Relaxed structures: AlInN2

Superlattices of AlInN2 and InGaN2 were built with (100) interfaces. Each has n planes of Al and then n of Ga, and n was varied. Indices refer to the conventional cell of the ordered crystal (Cm). Each stands free: its atoms and lattice relaxed, so the two kinds of layer share one in-plane lattice. The two pure crystals are given unstrained, in the same structure.

AlIn2GaN4 (Cm), 1 + 1 superlattice, relaxed in PBE (VASP):
{"group": "Cm", "cell": {"a": 12.374, "b": 3.36, "c": 5.869, "beta": 117.86}, "sites": [["Al", "2a", 0.0037, 0.5, 0.8415], ["Ga", "2a", 0.2442, 0, 0.9078], ["In", "2a", 0.255, 0.5, 0.4261], ["In", "2a", 0.4951, 0.5, 0.3252], ["N", "2a", 0.0579, 0, 0.7455], ["N", "2a", 0.0599, 0.5, 0.2009], ["N", "2a", 0.2979, 0.5, 0.1092], ["N", "2a", 0.3264, 0, 0.6838]]}

AlIn2GaN4 (Pm), 2 + 2 superlattice, relaxed in PBE (VASP):
{"group": "Pm", "cell": {"a": 5.869, "b": 3.361, "c": 10.937, "beta": 90.55}, "sites": [["Al", "1a", 0.6665, 0, 0.7567], ["Al", "1b", 0.8363, 0.5, 0.9937], ["Ga", "1a", 0.3383, 0, 0.4976], ["Ga", "1b", 0.1613, 0.5, 0.2531], ["In", "1a", 0.3322, 0, 0.0036], ["In", "1a", 0.671, 0, 0.2441], ["In", "1b", 0.1705, 0.5, 0.7466], ["In", "1b", 0.8298, 0.5, 0.5083], ["N", "1a", 0.3112, 0, 0.201], ["N", "1a", 0.3663, 0, 0.6816], ["N", "1a", 0.6491, 0, 0.4392], ["N", "1a", 0.6877, 0, 0.9362], ["N", "1b", 0.1411, 0.5, 0.9412], ["N", "1b", 0.1791, 0.5, 0.4392], ["N", "1b", 0.805, 0.5, 0.7067], ["N", "1b", 0.8547, 0.5, 0.1711]]}
